Zn3Se2Te (P31m)

Zn3Se2Te was built from Cd3Se2Te (P31m; itself made from CdSe by substitution) by replacing Cd by Zn.

Method
VASP relaxed the cell in r2SCAN, with PBE PAW potentials (Zn, Se, Te), a 450 eV cutoff, Gaussian smearing of 0.02 eV. That geometry also served for the hybrid HSE06 (VASP). A copy was also relaxed with PBEsol (VASP) and the machine-learned potential PET-OMAD-S.

Computing times, on virtual CPUs of a shared Intel Xeon server
Method | k-points | One run
r2SCAN (VASP) | 4×4×4 | not given
PBEsol (VASP) | 4×4×4 | not given
GLLB-SC (GPAW) | 4×4×4 | 1.9 min on 2 CPUs
HSE06 (VASP) | 2×2×2 | not given
PET-OMAD-S | n/a | under 1 s on 1 CPU
One run is the wall time to compute the 12-atom cell from scratch, at fixed geometry with those k-points, plus any analysis of its bands, orbitals and charges, which differs between methods.

Spin-orbit coupling is left out of the properties listed below, though the crystal holds Te.

Structure
The crystal is trigonal (P31m). Its primitive cell in extended XYZ format, in Å:
12
Lattice="7.1102 0 0 -3.5551 6.1576 0 0 0 6.7495" pbc="T T T"
Se 2.333 0 2.537
Se 2.389 4.137 2.537
Se 0 0 5.896
Se -1.167 2.02 2.537
Zn 0 4.105 3.261
Zn 2.247 0 0.079
Zn 3.555 2.053 3.261
Zn 2.432 4.212 0.079
Zn 0 0 3.409
Zn -1.124 1.946 0.079
Te 0 4.105 5.897
Te 3.555 2.053 5.897

Stability
At 0 K, PET-OMAD-S finds no imaginary vibration in a supercell of 24 atoms.

Properties
Property | r2SCAN | HSE06 | PBEsol | PET-OMAD-S
Band gap (eV) | 1.42 | 1.94 | 0.85 | n/a
Formation energy (eV/atom) | −0.729 | n/a | −0.555 | −0.562
Volume per atom (Å³) | 24.63 | n/a | 24.20 | 24.20
Bulk modulus (GPa) | n/a | n/a | n/a | 56
Harmonic-mean electron mass (m_e) | 0.132 | n/a | 0.094 | n/a
Harmonic-mean hole mass (m_e) | 0.30 | n/a | 0.23 | n/a

In r2SCAN the gap is direct; the valence edge is mainly Te p and Se p; the conduction edge is mainly Zn s and Se s.